Relaxed structures: Hf3Co2Ni4Si6

One point defect at a time was put into Hf3Co2Ni4Si6: Si vacancy (site 1 of 3); Si vacancy (site 3 of 3); Si-on-Co antisite. The perfect cell has 45 atoms. Its lattice was held, and the atoms relaxed.

A neutral Si vacancy (site 1 of 3) in Hf3Co2Ni4Si6 (C2/m), 45-atom cell, spin-polarized, relaxed in r2SCAN:
44
Lattice="5.1715 -5.5714 0.0125 -5.1715 -5.5714 -0.0125 4.0238 0 -10.3993" pbc="T T T"
Hf 4.003 -7.458 -10.384
Hf 4.003 -3.685 -10.384
Ni 6.225 -5.571 -9.612
Ni 1.111 -7.44 -9.55
Ni 1.111 -3.703 -9.55
Si 2.267 -9.314 -9.098
Si 2.276 -5.571 -9.097
Si 2.267 -1.829 -9.098
Si 4.432 -5.571 -8.251
Si 4.434 -9.29 -8.248
Si 4.434 -1.853 -8.248
Co 5.609 -7.424 -7.798
Co 0.444 -5.571 -7.798
Co 5.609 -3.718 -7.798
Hf 2.675 -7.427 -6.943
Hf 2.675 -3.716 -6.943
Hf 2.686 0 -6.941
Ni -0.236 -7.438 -6.064
Ni 4.928 -5.571 -6.058
Ni -0.236 -3.704 -6.064
Si 0.967 -9.299 -5.623
Si 0.936 -5.571 -5.599
Si 0.967 -1.844 -5.623
Si 3.095 -5.571 -4.767
Si 3.117 -9.324 -4.743
Si 3.117 -1.818 -4.743
Ni 4.282 -7.438 -4.324
Ni 4.282 -3.705 -4.324
Ni -0.831 -5.571 -4.238
Hf 1.381 -7.483 -3.476
Hf -3.814 -5.571 -3.458
Hf 1.381 -3.66 -3.476
Co -1.499 -7.342 -2.568
Co 3.505 -5.571 -2.566
Co -1.499 -3.801 -2.568
Si -0.431 -9.281 -2.138
Si -0.431 -1.861 -2.138
Si 1.466 -5.571 -1.438
Si 1.772 -9.32 -1.333
Si 1.772 -1.823 -1.333
Ni 2.849 -7.399 -0.878
Ni -2.17 -5.571 -0.886
Ni 2.849 -3.744 -0.878
Hf -5.164 -5.571 -0.017

A neutral Si vacancy (site 1 of 3) in Hf3Co2Ni4Si6 (C2/m), 45-atom cell, spin-polarized, relaxed in PBEsol:
44
Lattice="5.1555 -5.5471 0.0142 -5.1555 -5.5471 -0.0142 4.0078 0 -10.3418" pbc="T T T"
Ni 6.201 -5.547 -9.55
Ni 1.1 -7.404 -9.502
Ni 1.1 -3.69 -9.502
Si 2.255 -9.269 -9.04
Si 2.263 -5.547 -9.038
Si 2.255 -1.825 -9.04
Si 4.412 -9.245 -8.209
Si 4.408 -5.547 -8.208
Si 4.412 -1.849 -8.209
Co 5.579 -7.391 -7.751
Co 0.42 -5.547 -7.763
Co 5.579 -3.703 -7.751
Hf 2.657 -7.396 -6.905
Hf -2.476 -5.547 -6.914
Hf 2.657 -3.698 -6.905
Ni -0.246 -7.404 -6.037
Ni 4.908 -5.547 -6.03
Ni -0.246 -3.69 -6.037
Si 0.97 -9.259 -5.593
Si 0.931 -5.547 -5.582
Si 0.97 -1.836 -5.593
Si 3.105 -9.294 -4.699
Si 3.071 -5.547 -4.738
Si 3.105 -1.801 -4.699
Ni 4.267 -7.404 -4.295
Ni 4.267 -3.69 -4.295
Ni -0.786 -5.547 -4.143
Hf 1.372 -7.455 -3.451
Hf 1.372 -3.639 -3.451
Hf -3.8 -5.547 -3.442
Co -1.467 -7.317 -2.545
Co 3.476 -5.547 -2.548
Co -1.467 -3.777 -2.545
Si -0.428 -9.258 -2.126
Si -0.428 -1.837 -2.126
Si 1.447 -5.547 -1.431
Si 1.771 -9.29 -1.341
Si 1.771 -1.804 -1.341
Ni 2.833 -7.361 -0.881
Ni -2.099 -5.547 -0.914
Ni 2.833 -3.733 -0.881
Hf -0.031 -7.421 -0.008
Hf -0.031 -3.673 -0.008
Hf 0.001 0 -0.004

A neutral Si vacancy (site 3 of 3) in Hf3Co2Ni4Si6 (C2/m), 45-atom cell, spin-polarized, relaxed in r2SCAN:
44
Lattice="5.1715 -5.5714 0.0125 -5.1715 -5.5714 -0.0125 4.0238 0 -10.3993" pbc="T T T"
Hf 4.024 -7.43 -10.398
Hf -1.135 -5.571 -10.398
Hf 4.024 -3.712 -10.398
Ni 1.118 -7.434 -9.538
Ni 6.289 -5.571 -9.534
Ni 1.118 -3.709 -9.538
Si 2.302 -9.295 -9.071
Si 2.302 -1.847 -9.071
Si 2.274 -5.571 -9.043
Si 4.469 -9.313 -8.213
Si 4.45 -5.571 -8.245
Si 4.469 -1.83 -8.213
Co 5.617 -7.432 -7.786
Co 5.617 -3.711 -7.786
Co 0.494 -5.571 -7.672
Hf 2.697 -7.467 -6.962
Hf 2.697 -3.676 -6.962
Hf -2.473 -5.571 -6.941
Ni -0.176 -7.385 -6.032
Ni 4.865 -5.571 -6.033
Ni -0.176 -3.758 -6.032
Si 0.932 -9.287 -5.613
Si 0.932 -1.855 -5.613
Si 2.811 -5.571 -4.893
Si 3.116 -9.321 -4.783
Si 3.116 -1.822 -4.783
Ni 4.202 -7.389 -4.364
Ni -0.792 -5.571 -4.389
Ni 4.202 -3.753 -4.364
Hf -3.818 -5.571 -3.472
Hf 1.323 -7.465 -3.443
Hf 1.323 -3.678 -3.443
Co 3.524 -5.571 -2.675
Co -1.576 -7.439 -2.611
Co -1.576 -3.703 -2.611
Si -0.429 -9.317 -2.173
Si -0.417 -5.571 -2.179
Si -0.429 -1.826 -2.173
Si 1.74 -9.296 -1.324
Si 1.736 -5.571 -1.323
Si 1.74 -1.847 -1.324
Ni 2.914 -7.428 -0.856
Ni -2.244 -5.571 -0.857
Ni 2.914 -3.715 -0.856

A neutral Si vacancy (site 3 of 3) in Hf3Co2Ni4Si6 (C2/m), 45-atom cell, spin-polarized, relaxed in PBEsol:
44
Lattice="5.1555 -5.5471 0.0142 -5.1555 -5.5471 -0.0142 4.0078 0 -10.3418" pbc="T T T"
Hf 4.01 -7.403 -10.339
Hf -1.119 -5.547 -10.329
Hf 4.01 -3.691 -10.339
Ni 1.099 -7.402 -9.478
Ni 6.263 -5.547 -9.47
Ni 1.099 -3.692 -9.478
Si 2.289 -9.253 -9.008
Si 2.254 -5.547 -8.995
Si 2.289 -1.841 -9.008
Si 4.442 -9.276 -8.155
Si 4.421 -5.547 -8.204
Si 4.442 -1.818 -8.155
Co 5.575 -7.401 -7.742
Co 5.575 -3.694 -7.742
Co 0.49 -5.547 -7.609
Hf 2.658 -7.424 -6.924
Hf -2.477 -5.547 -6.906
Hf 2.658 -3.67 -6.924
Ni -0.152 -7.336 -5.988
Ni 4.817 -5.547 -5.999
Ni -0.152 -3.758 -5.988
Si 0.929 -9.26 -5.59
Si 0.929 -1.835 -5.59
Si 2.773 -5.547 -4.862
Si 3.1 -9.286 -4.759
Si 3.1 -1.809 -4.759
Ni -0.75 -5.547 -4.377
Ni 4.184 -7.353 -4.338
Ni 4.184 -3.742 -4.338
Hf -3.806 -5.547 -3.459
Hf 1.325 -7.442 -3.427
Hf 1.325 -3.653 -3.427
Co 3.527 -5.547 -2.669
Co -1.551 -7.405 -2.61
Co -1.551 -3.689 -2.61
Si -0.419 -9.277 -2.161
Si -0.409 -5.547 -2.164
Si -0.419 -1.817 -2.161
Si 1.742 -9.251 -1.329
Si 1.736 -5.547 -1.326
Si 1.742 -1.844 -1.329
Ni 2.916 -7.391 -0.856
Ni -2.237 -5.547 -0.868
Ni 2.916 -3.703 -0.856

A neutral Si-on-Co antisite in Hf3Co2Ni4Si6 (C2/m), 45-atom cell, spin-polarized, relaxed in r2SCAN:
45
Lattice="5.1715 -5.5714 0.0125 -5.1715 -5.5714 -0.0125 4.0238 0 -10.3993" pbc="T T T"
Hf 4.022 -7.429 -10.376
Hf -1.088 -5.571 -10.399
Hf 4.022 -3.714 -10.376
Ni 1.121 -7.431 -9.529
Ni 6.283 -5.571 -9.531
Ni 1.121 -3.712 -9.529
Si 2.277 -9.296 -9.097
Si 2.278 -5.571 -9.063
Si 2.277 -1.847 -9.097
Si 4.43 -9.281 -8.254
Si 4.43 -1.862 -8.254
Si 4.438 -5.571 -8.237
Co 5.605 -7.426 -7.792
Co 0.412 -5.571 -7.824
Co 5.605 -3.716 -7.792
Hf 2.646 -7.44 -6.955
Hf 2.646 -3.702 -6.955
Hf 7.834 -5.571 -6.928
Ni -0.275 -7.438 -6.078
Ni -0.275 -3.705 -6.078
Ni 4.93 -5.571 -6.047
Si 0.924 -9.284 -5.613
Si 0.878 -5.571 -5.646
Si 0.924 -1.859 -5.613
Si 3.03 -5.571 -4.9
Si 3.072 -9.253 -4.776
Si 3.072 -1.889 -4.776
Ni -0.953 -5.571 -4.361
Ni 4.259 -7.362 -4.26
Ni 4.259 -3.781 -4.26
Hf 1.335 -7.405 -3.478
Hf 1.335 -3.738 -3.478
Hf -3.779 -5.571 -3.441
Co -1.581 -7.438 -2.62
Si 3.607 -5.571 -2.596
Co -1.581 -3.705 -2.62
Si -0.449 -5.571 -2.185
Si -0.314 -9.19 -2.114
Si -0.314 -1.953 -2.114
Si 1.806 -9.264 -1.297
Si 1.635 -5.571 -1.269
Si 1.806 -1.878 -1.297
Ni 2.96 -7.349 -0.92
Ni -2.233 -5.571 -0.852
Ni 2.96 -3.794 -0.92

A neutral Si-on-Co antisite in Hf3Co2Ni4Si6 (C2/m), 45-atom cell, spin-polarized, relaxed in PBEsol:
45
Lattice="5.1555 -5.5471 0.0142 -5.1555 -5.5471 -0.0142 4.0078 0 -10.3418" pbc="T T T"
Hf -1.086 -5.547 -10.35
Hf 4.008 -7.399 -10.317
Hf 4.008 -3.695 -10.317
Ni 1.107 -7.399 -9.465
Ni 6.252 -5.547 -9.462
Ni 1.107 -3.696 -9.465
Si 2.259 -9.255 -9.04
Si 2.264 -5.547 -8.998
Si 2.259 -1.839 -9.04
Si 4.406 -9.24 -8.21
Si 4.418 -5.547 -8.188
Si 4.406 -1.854 -8.21
Co 0.387 -5.547 -7.788
Co 5.572 -7.399 -7.748
Co 5.572 -3.696 -7.748
Hf 2.63 -7.408 -6.918
Hf 7.799 -5.547 -6.892
Hf 2.63 -3.687 -6.918
Ni -0.277 -7.406 -6.054
Ni -0.277 -3.688 -6.054
Ni 4.921 -5.547 -6.019
Si 0.923 -9.242 -5.589
Si 0.875 -5.547 -5.628
Si 0.923 -1.853 -5.589
Si 3.018 -5.547 -4.878
Si 3.062 -9.207 -4.743
Si 3.062 -1.888 -4.743
Ni -0.952 -5.547 -4.349
Ni 4.254 -7.328 -4.237
Ni 4.254 -3.766 -4.237
Hf 1.337 -7.366 -3.458
Hf 1.337 -3.729 -3.458
Hf -3.764 -5.547 -3.417
Co -1.57 -7.404 -2.609
Si 3.605 -5.547 -2.575
Co -1.57 -3.69 -2.609
Si -0.46 -5.547 -2.181
Si -0.303 -9.137 -2.101
Si -0.303 -1.958 -2.101
Si 1.814 -9.22 -1.293
Si 1.619 -5.547 -1.26
Si 1.814 -1.875 -1.293
Ni 2.957 -7.31 -0.916
Ni 2.957 -3.784 -0.916
Ni -2.223 -5.547 -0.84
